Relaxed structures: CoFe

In CoFe, every Fe atom was replaced by Cu or W. Each began in the structure of CoFe, and the atoms and the lattice relaxed within its symmetry.

CoCu (Pm-3m), spin-polarized, unstable to distortion according to a learned potential, relaxed in LDA (GPAW):
{"group": "Pm-3m", "cell": {"a": 2.762}, "sites": [["Co", "1b", 0.5, 0.5, 0.5], ["Cu", "1a", 0, 0, 0]]}

CoW (Pm-3m), spin-polarized, not the ground state, unstable to distortion according to a learned potential, relaxed in PBEsol (our DFT code):
{"group": "Pm-3m", "cell": {"a": 2.969}, "sites": [["Co", "1b", 0.5, 0.5, 0.5], ["W", "1a", 0, 0, 0]]}

CoW (Pm-3m), held on the lattice of CoFe, spin-polarized, relaxed in PBEsol (our DFT code):
{"group": "Pm-3m", "cell": {"a": 2.801}, "sites": [["Co", "1b", 0.5, 0.5, 0.5], ["W", "1a", 0, 0, 0]]}

CoW (Pm-3m), held on the lattice of CoFe, spin-polarized, relaxed in LDA (GPAW):
{"group": "Pm-3m", "cell": {"a": 2.768}, "sites": [["Co", "1b", 0.5, 0.5, 0.5], ["W", "1a", 0, 0, 0]]}
